Relaxed structures: In3GaAl3N7

In In3GaAl3N7, every N atom was replaced by P, As or Sb. Each began in the structure of In3GaAl3N7, and the atoms and the lattice relaxed within its symmetry.

In3GaAl3N7 (R3m), relaxed in PBEsol (VASP):
{"group": "R3m", "cell": {"a": 3.284, "c": 57.042}, "sites": [["Al", "3a", 0, 0, 0.1475], ["Al", "3a", 0, 0, 0.8576], ["Al", "3a", 0, 0, 0.9985], ["Ga", "3a", 0, 0, 0.5683], ["In", "3a", 0, 0, 0.284], ["In", "3a", 0, 0, 0.4328], ["In", "3a", 0, 0, 0.7133], ["N", "3a", 0, 0, 0.0312], ["N", "3a", 0, 0, 0.1807], ["N", "3a", 0, 0, 0.3221], ["N", "3a", 0, 0, 0.471], ["N", "3a", 0, 0, 0.6019], ["N", "3a", 0, 0, 0.7506], ["N", "3a", 0, 0, 0.8906]]}

In3GaAl3P7 (R3m), relaxed in HSE06 (VASP):
{"group": "R3m", "cell": {"a": 3.994, "c": 68.656}, "sites": [["Al", "3a", 0, 0, 0.1456], ["Al", "3a", 0, 0, 0.8576], ["Al", "3a", 0, 0, 0.9987], ["Ga", "3a", 0, 0, 0.5695], ["In", "3a", 0, 0, 0.2843], ["In", "3a", 0, 0, 0.4311], ["In", "3a", 0, 0, 0.7136], ["P", "3a", 0, 0, 0.0331], ["P", "3a", 0, 0, 0.1802], ["P", "3a", 0, 0, 0.3215], ["P", "3a", 0, 0, 0.4683], ["P", "3a", 0, 0, 0.6038], ["P", "3a", 0, 0, 0.7505], ["P", "3a", 0, 0, 0.892]]}

In3GaAl3P7 (R3m), relaxed in PBEsol (VASP):
{"group": "R3m", "cell": {"a": 3.986, "c": 68.487}, "sites": [["Al", "3a", 0, 0, 0.0013], ["Al", "3a", 0, 0, 0.1424], ["Al", "3a", 0, 0, 0.8544], ["Ga", "3a", 0, 0, 0.4305], ["In", "3a", 0, 0, 0.2864], ["In", "3a", 0, 0, 0.5689], ["In", "3a", 0, 0, 0.7157], ["P", "3a", 0, 0, 0.1078], ["P", "3a", 0, 0, 0.2495], ["P", "3a", 0, 0, 0.3962], ["P", "3a", 0, 0, 0.5317], ["P", "3a", 0, 0, 0.6785], ["P", "3a", 0, 0, 0.8198], ["P", "3a", 0, 0, 0.967]]}

In3GaAl3As7 (R3m), relaxed in HSE06 (VASP):
{"group": "R3m", "cell": {"a": 4.141, "c": 71.132}, "sites": [["Al", "3a", 0, 0, 0.1454], ["Al", "3a", 0, 0, 0.8575], ["Al", "3a", 0, 0, 0.9988], ["As", "3a", 0, 0, 0.0332], ["As", "3a", 0, 0, 0.1801], ["As", "3a", 0, 0, 0.3216], ["As", "3a", 0, 0, 0.4681], ["As", "3a", 0, 0, 0.604], ["As", "3a", 0, 0, 0.7505], ["As", "3a", 0, 0, 0.8921], ["Ga", "3a", 0, 0, 0.5696], ["In", "3a", 0, 0, 0.2844], ["In", "3a", 0, 0, 0.431], ["In", "3a", 0, 0, 0.7137]]}

In3GaAl3As7 (R3m), relaxed in PBEsol (VASP):
{"group": "R3m", "cell": {"a": 4.138, "c": 71.066}, "sites": [["Al", "3a", 0, 0, 0.1454], ["Al", "3a", 0, 0, 0.8575], ["Al", "3a", 0, 0, 0.9987], ["As", "3a", 0, 0, 0.0332], ["As", "3a", 0, 0, 0.1801], ["As", "3a", 0, 0, 0.3215], ["As", "3a", 0, 0, 0.4681], ["As", "3a", 0, 0, 0.604], ["As", "3a", 0, 0, 0.7505], ["As", "3a", 0, 0, 0.8922], ["Ga", "3a", 0, 0, 0.5696], ["In", "3a", 0, 0, 0.2844], ["In", "3a", 0, 0, 0.431], ["In", "3a", 0, 0, 0.7137]]}

In3GaAl3As7 (R3m), relaxed in r2SCAN (VASP):
{"group": "R3m", "cell": {"a": 4.141, "c": 71.195}, "sites": [["Al", "3a", 0, 0, 0.1455], ["Al", "3a", 0, 0, 0.8575], ["Al", "3a", 0, 0, 0.9988], ["As", "3a", 0, 0, 0.0331], ["As", "3a", 0, 0, 0.1801], ["As", "3a", 0, 0, 0.3216], ["As", "3a", 0, 0, 0.4682], ["As", "3a", 0, 0, 0.6039], ["As", "3a", 0, 0, 0.7505], ["As", "3a", 0, 0, 0.892], ["Ga", "3a", 0, 0, 0.5696], ["In", "3a", 0, 0, 0.2844], ["In", "3a", 0, 0, 0.4311], ["In", "3a", 0, 0, 0.7137]]}

In3GaAl3Sb7 (R3m), relaxed in HSE06 (VASP):
{"group": "R3m", "cell": {"a": 4.473, "c": 76.739}, "sites": [["Al", "3a", 0, 0, 0.0011], ["Al", "3a", 0, 0, 0.1425], ["Al", "3a", 0, 0, 0.855], ["Ga", "3a", 0, 0, 0.4301], ["In", "3a", 0, 0, 0.2862], ["In", "3a", 0, 0, 0.5694], ["In", "3a", 0, 0, 0.7155], ["Sb", "3a", 0, 0, 0.1076], ["Sb", "3a", 0, 0, 0.2495], ["Sb", "3a", 0, 0, 0.3955], ["Sb", "3a", 0, 0, 0.5325], ["Sb", "3a", 0, 0, 0.6786], ["Sb", "3a", 0, 0, 0.8201], ["Sb", "3a", 0, 0, 0.9663]]}

In3GaAl3Sb7 (R3m), relaxed in PBEsol (VASP):
{"group": "R3m", "cell": {"a": 4.463, "c": 76.537}, "sites": [["Al", "3a", 0, 0, 0.0012], ["Al", "3a", 0, 0, 0.1424], ["Al", "3a", 0, 0, 0.855], ["Ga", "3a", 0, 0, 0.4301], ["In", "3a", 0, 0, 0.2862], ["In", "3a", 0, 0, 0.5694], ["In", "3a", 0, 0, 0.7155], ["Sb", "3a", 0, 0, 0.1075], ["Sb", "3a", 0, 0, 0.2495], ["Sb", "3a", 0, 0, 0.3956], ["Sb", "3a", 0, 0, 0.5326], ["Sb", "3a", 0, 0, 0.6786], ["Sb", "3a", 0, 0, 0.82], ["Sb", "3a", 0, 0, 0.9663]]}

In3GaAl3Sb7 (R3m), relaxed in r2SCAN (VASP):
{"group": "R3m", "cell": {"a": 4.479, "c": 76.89}, "sites": [["Al", "3a", 0, 0, 0.145], ["Al", "3a", 0, 0, 0.8576], ["Al", "3a", 0, 0, 0.9989], ["Ga", "3a", 0, 0, 0.5699], ["In", "3a", 0, 0, 0.2845], ["In", "3a", 0, 0, 0.4306], ["In", "3a", 0, 0, 0.7138], ["Sb", "3a", 0, 0, 0.0336], ["Sb", "3a", 0, 0, 0.1799], ["Sb", "3a", 0, 0, 0.3214], ["Sb", "3a", 0, 0, 0.4675], ["Sb", "3a", 0, 0, 0.6044], ["Sb", "3a", 0, 0, 0.7505], ["Sb", "3a", 0, 0, 0.8924]]}
